Relaxed structures: In2Al2NAs3

A uniaxial stress strained In2Al2NAs3 along [001]. Positive strain is tensile. Indices refer to the conventional cell of the ordered crystal (Pmm2). The atoms and the rest of the lattice relaxed, so that the only stress is the imposed one.

In2Al2NAs3 (Pmm2), -2% uniaxial strain along [001], relaxed in r2SCAN (VASP):
{"group": "Pmm2", "cell": {"a": 4.033, "b": 7.959, "c": 5.362}, "sites": [["Al", "2h", 0.5, 0.204, 0.5303], ["As", "1d", 0.5, 0.5, 0.7203], ["As", "2g", 0, 0.2283, 0.2771], ["In", "1a", 0, 0, 0.9295], ["In", "1b", 0, 0.5, 0.022], ["N", "1c", 0.5, 0, 0.7135]]}

In2Al2NAs3 (Pmm2), -2% uniaxial strain along [001], relaxed in PBEsol (VASP):
{"group": "Pmm2", "cell": {"a": 4.029, "b": 7.964, "c": 5.339}, "sites": [["Al", "2h", 0.5, 0.2036, 0.5319], ["As", "1d", 0.5, 0.5, 0.7179], ["As", "2g", 0, 0.228, 0.2762], ["In", "1a", 0, 0, 0.9278], ["In", "1b", 0, 0.5, 0.0216], ["N", "1c", 0.5, 0, 0.7165]]}

In2Al2NAs3 (Pmm2), -1% uniaxial strain along [001], relaxed in r2SCAN (VASP):
{"group": "Pmm2", "cell": {"a": 4.018, "b": 7.934, "c": 5.417}, "sites": [["Al", "2h", 0.5, 0.2041, 0.5299], ["As", "1d", 0.5, 0.5, 0.7211], ["As", "2g", 0, 0.2282, 0.2766], ["In", "1a", 0, 0, 0.9305], ["In", "1b", 0, 0.5, 0.0221], ["N", "1c", 0.5, 0, 0.7135]]}

In2Al2NAs3 (Pmm2), -1% uniaxial strain along [001], relaxed in PBEsol (VASP):
{"group": "Pmm2", "cell": {"a": 4.013, "b": 7.938, "c": 5.393}, "sites": [["Al", "2h", 0.5, 0.2037, 0.5314], ["As", "1d", 0.5, 0.5, 0.7189], ["As", "2g", 0, 0.2279, 0.2757], ["In", "1a", 0, 0, 0.9286], ["In", "1b", 0, 0.5, 0.0219], ["N", "1c", 0.5, 0, 0.7164]]}

In2Al2NAs3 (Pmm2), +1% uniaxial strain along [001], relaxed in r2SCAN (VASP):
{"group": "Pmm2", "cell": {"a": 3.988, "b": 7.884, "c": 5.527}, "sites": [["Al", "2h", 0.5, 0.2044, 0.5292], ["As", "1d", 0.5, 0.5, 0.7227], ["As", "2g", 0, 0.228, 0.2757], ["In", "1a", 0, 0, 0.9321], ["In", "1b", 0, 0.5, 0.0223], ["N", "1c", 0.5, 0, 0.7131]]}

In2Al2NAs3 (Pmm2), +1% uniaxial strain along [001], relaxed in PBEsol (VASP):
{"group": "Pmm2", "cell": {"a": 3.981, "b": 7.888, "c": 5.502}, "sites": [["Al", "2h", 0.5, 0.2039, 0.5306], ["As", "1d", 0.5, 0.5, 0.7208], ["As", "2g", 0, 0.2274, 0.2746], ["In", "1a", 0, 0, 0.93], ["In", "1b", 0, 0.5, 0.0226], ["N", "1c", 0.5, 0, 0.7162]]}

In2Al2NAs3 (Pmm2), +2% uniaxial strain along [001], relaxed in r2SCAN (VASP):
{"group": "Pmm2", "cell": {"a": 3.974, "b": 7.859, "c": 5.581}, "sites": [["Al", "2h", 0.5, 0.2045, 0.5288], ["As", "1d", 0.5, 0.5, 0.7235], ["As", "2g", 0, 0.228, 0.2754], ["In", "1a", 0, 0, 0.9329], ["In", "1b", 0, 0.5, 0.0223], ["N", "1c", 0.5, 0, 0.713]]}

In2Al2NAs3 (Pmm2), +2% uniaxial strain along [001], relaxed in PBEsol (VASP):
{"group": "Pmm2", "cell": {"a": 3.966, "b": 7.864, "c": 5.557}, "sites": [["Al", "2h", 0.5, 0.204, 0.5302], ["As", "1d", 0.5, 0.5, 0.7217], ["As", "2g", 0, 0.2271, 0.2742], ["In", "1a", 0, 0, 0.9306], ["In", "1b", 0, 0.5, 0.0229], ["N", "1c", 0.5, 0, 0.716]]}

In2Al2NAs3 (Pmm2), +2% uniaxial strain along [001], other dimensions held, relaxed in r2SCAN (VASP):
{"group": "Pmm2", "cell": {"a": 4.002, "b": 7.911, "c": 5.581}, "sites": [["Al", "2h", 0.5, 0.204, 0.5287], ["As", "1d", 0.5, 0.5, 0.7239], ["As", "2g", 0, 0.2283, 0.2756], ["In", "1a", 0, 0, 0.9333], ["In", "1b", 0, 0.5, 0.022], ["N", "1c", 0.5, 0, 0.7122]]}

In2Al2NAs3 (Pmm2), +2% uniaxial strain along [001], other dimensions held, relaxed in PBEsol (VASP):
{"group": "Pmm2", "cell": {"a": 3.996, "b": 7.912, "c": 5.557}, "sites": [["Al", "2h", 0.5, 0.2035, 0.5301], ["As", "1d", 0.5, 0.5, 0.7222], ["As", "2g", 0, 0.2276, 0.2745], ["In", "1a", 0, 0, 0.9309], ["In", "1b", 0, 0.5, 0.0224], ["N", "1c", 0.5, 0, 0.7153]]}
